Computed properties of FeCoNi2 (Imm2)

This crystal was modelled from RuCoNi2 (Imm2; itself made from Co by substitution) by replacing Ru by Fe.

VASP relaxed the cell in PBEsol, with PBE PAW potentials (Fe, Co, Ni), a 450 eV cutoff, Gaussian smearing of 0.1 eV. That geometry also served for MVS (VASP). A copy was also relaxed with the machine-learned potential PET-OMat-S.

Computing times, on virtual CPUs of a shared Intel Xeon server
Method | k-points | One run
PBEsol (VASP) | 16×16×16 | not given
MVS (VASP) | 16×16×16 | not given
PET-OMat-S | n/a | under 1 s on 1 CPU
PBEsol+DMFT (w2dynamics) | 16×16×16 | 17 min on 8 CPUs
One run is the wall time to compute the 4-atom cell from scratch, at fixed geometry with those k-points, plus any analysis of its bands, orbitals and charges, which differs between methods. DMFT's k-points and times are for primitive cells, which can have fewer atoms, and one run covers its bands and all the iterations of its loop.

The Fermi velocity is from interpolated bands, which at times puts it 10 to 20% too low. MVS is the meta-GGA “made very simple”, a forerunner of SCAN. The density of states is a broadened average over interpolated bands, and can be 20% or more from the value at the Fermi level itself. The spins were started parallel, and another order may lie lower.

The crystal is orthorhombic (Imm2). Its primitive cell in POSCAR format:
FeCoNi2
1.0
0 -2.4698 0
4.2532 0 0
2.1266 1.2349 4.0194
Co Ni Fe
1 2 1
Direct
0.5 0.1676 0
0.2486 0.0839 0.4972
0.7514 0.5811 0.5028
0 0.6674 0

At 0 K, PET-OMat-S finds no imaginary vibration in a supercell of 64 atoms.

Property | PBEsol | PET-OMat-S | MVS
Formation energy (eV/atom) | −0.008 | −0.021 | n/a
Spin moment per atom (μB) | 1.35 | n/a | 1.53
Volume per atom (Å³) | 10.56 | 11.01 | n/a
Bulk modulus (GPa) | n/a | 153 | n/a
Density of states at E_F (states/eV per atom) | 0.98 | n/a | 0.85
Mean Fermi velocity (10⁵ m/s) | 2.9 | n/a | 3.3

It has no band gap in PBEsol, and the states at the Fermi level are mainly Ni d, Co d and Fe d. PBEsol in the program GPAW has no result, as it didn't converge within the allowed steps. Dynamical mean-field theory (PBEsol+DMFT in w2dynamics; U = 7.3 eV and J = 0.88 eV on Co d; U = 6.6 eV and J = 0.82 eV on Fe d; U = 8.5 eV and J = 0.93 eV on Ni d) describes the paramagnet at 600 K. Such results depend on U and J. The paramagnet is a bad metal, in which d electrons of Fe scatter too strongly to form quasiparticles, so it has no mass enhancement. It has unscreened d moments of up to 2.1 μB.